Relaxed structures: Zr2VTe4

Films of Zr2VTe4 were cut with (001) or (110) faces. Each has the bulk's composition, and bare surfaces. Indices refer to the conventional cell of the ordered crystal (C2/m). The in-plane lattice was held at the bulk's, and all atoms relaxed.

Zr2VTe4 (C2/m), spin-polarized, relaxed in PBEsol (VASP):
{"group": "C2/m", "cell": {"a": 14.711, "b": 3.888, "c": 6.795, "beta": 116.99}, "sites": [["Te", "4i", 0.1055, 0, 0.4463], ["Te", "4i", 0.1173, 0.5, 0.9473], ["V", "2a", 0, 0, 0], ["Zr", "4i", 0.25, 0.5, 0.7271]]}

The (001) surface of Zr2VTe4 (C2/m), 12.1 Å film, spin-polarized, relaxed in r2SCAN (VASP):
14
Lattice="3.9796 0 0 -1.9898 7.4931 0 0 0 24.4583" pbc="T T F"
Te 1.99 3.673 6.376
Zr 1.99 1.639 8.122
Te 0 6.304 8.556
V 1.99 4.443 9.1
Te 0 2.673 9.855
Zr 1.99 7.365 10.539
Te 1.99 4.821 11.931
Te 1.99 0.743 12.527
Zr 0 5.691 13.919
Te 0 2.891 14.604
V 1.99 1.12 15.359
Te 1.99 6.753 15.903
Zr 1.99 3.924 16.336
Te 1.99 1.89 18.082

The (001) surface of Zr2VTe4 (C2/m), 12.1 Å film, spin-polarized, relaxed in PBEsol (VASP):
14
Lattice="3.8881 0 0 -1.9441 7.3563 0 0 0 24.4583" pbc="T T F"
Te 1.944 3.717 6.537
Zr 1.944 1.606 8.218
Te 0 6.145 8.592
V 1.944 4.352 9.181
Te 0 2.646 9.95
Zr 1.944 7.218 10.553
Te 1.944 4.686 11.927
Te 1.944 0.776 12.531
Zr 0 5.6 13.905
Te 0 2.816 14.508
V 1.944 1.11 15.277
Te 1.944 6.673 15.866
Zr 1.944 3.855 16.24
Te 1.944 1.744 17.921

The (110) surface of Zr2VTe4 (C2/m), 11.2 Å film, spin-polarized, relaxed in r2SCAN (VASP):
21
Lattice="7.0441 0.0151 0 -3.4444 6.9458 0 0 0 23.3096" pbc="T T F"
Te -2.331 5.965 6.297
Te 2.046 3.008 6.817
Zr -0.048 4.762 7.432
V 0.236 1.146 7.879
Te 4.743 0.047 8.321
Zr 3.327 4.944 8.748
Te -1.247 3.236 9.371
Te 1.177 0.107 10.252
Zr 0.317 5.515 10.686
Te 2.398 3.612 11.134
V 0.005 2.25 11.655
Te 4.656 0.904 12.175
Zr 3.293 5.946 12.624
Te -1.167 4.393 13.057
Te 1.257 1.264 13.939
Zr 0.283 6.517 14.561
Te 2.311 4.468 14.988
V -0.226 3.354 15.431
Zr 3.657 6.699 15.878
Te 5.008 1.507 16.493
Te -1.103 5.482 17.013

The (110) surface of Zr2VTe4 (C2/m), 11.2 Å film, spin-polarized, relaxed in PBEsol (VASP):
21
Lattice="6.7947 -0.0007 0 -3.3378 6.8376 0 0 0 23.3096" pbc="T T F"
Te -2.255 5.935 6.421
Te 2.101 2.827 7.01
Zr -0.027 4.572 7.461
V 0.191 1.157 7.959
Te 1.194 6.835 8.375
Zr 3.26 4.875 8.865
Te -1.238 3.108 9.421
Te 1.167 0.218 10.248
Zr 0.198 5.387 10.745
Te 2.319 3.53 11.198
V 0 2.213 11.655
Te 4.476 0.894 12.112
Zr 3.259 5.875 12.565
Te -1.167 4.207 13.062
Te 1.238 1.317 13.888
Zr 0.196 6.387 14.445
Te 2.262 4.427 14.935
V -0.192 3.269 15.35
Zr 3.484 6.69 15.849
Te 4.693 1.598 16.3
Te -1.083 5.327 16.889
